Computed properties of Zr3Ti3FeSe2 (P31m)

Zr3Ti3FeSe2 was built from Hf6FeSe2 (P-62m) by making a 2 + 2 superlattice of Hf and Zr (0001) planes (on the ordered crystal's own axes), then replacing Hf by Ti.

Method
We optimised the atoms and lattice with plane-wave r2SCAN in our DFT code, keeping the symmetry. We then ran the hybrid HSE06 (our DFT code) on the result. For comparison we relaxed it with PBEsol (our DFT code).

Computing times, on virtual CPUs of a shared AMD EPYC server
Method | k-points | One run
r2SCAN (our DFT code) | 4×5×5 | 1.9 min on 1 CPU
r2SCAN (VASP) | 4×5×5 | not given
PBEsol (our DFT code) | 4×5×5 | 62 s on 1 CPU
mBEEF (VASP) | 4×5×5 | not given
r2SCAN+rVV10 (our DFT code) | 4×5×5 | 80 s on 1 CPU
HSE06 (our DFT code) | 4×5×5 | 1.8 min on 8 CPUs
HSEsol (our DFT code) | 4×5×5 | 1.8 min on 8 CPUs
One run is the wall time to compute the 18-atom cell from scratch, at fixed geometry with those k-points, plus any analysis of its bands, orbitals and charges, which differs between methods.

The properties listed below are for a state with no moment on Fe. HSE06 tends to make a metal's bands too wide and its moments too large, so a GGA is often nearer to measurement. The density of states is a broadened average over interpolated bands, and can be 20% or more from the value at the Fermi level itself.

Properties
Property | Method and value
Formation energy (eV/atom) | r2SCAN gives −0.649, PBEsol gives −0.713
Volume per atom (Å³) | r2SCAN gives 17.47, PBEsol gives 16.94
Density of states within 0.4 eV of E_F (states/eV per atom) | r2SCAN gives 0.71, HSE06 gives 0.47, PBEsol gives 0.81

It has no band gap in r2SCAN, and the states at the Fermi level are mainly Ti d and Zr d. It has none in HSE06 or HSEsol either.

Stability
At 0 K, the machine-learned potential PET-OMat-S finds no imaginary vibration in a supercell of 36 atoms.

Structure
The crystal is trigonal (P31m). Its primitive cell in POSCAR format:
Zr3Ti3FeSe2
1.0
0 0 -6.8679
3.6355 -6.2969 0
-7.2711 0 0
Fe Se Zr Ti
2 4 6 6
Direct
0.0375 0 0
0.4643 0 0
0.744 0.3333 0.6667
0.2593 0.3333 0.6667
0.744 0.6667 0.3333
0.2593 0.6667 0.3333
0.0068 0.5876 0
0.0068 0 0.5876
0.0068 0.4124 0.4124
0.7395 0.2434 0
0.7395 0 0.2434
0.7395 0.7566 0.7566
0.4936 0.5898 0
0.4936 0 0.5898
0.4936 0.4102 0.4102
0.2573 0.2486 0
0.2573 0 0.2486
0.2573 0.7514 0.7514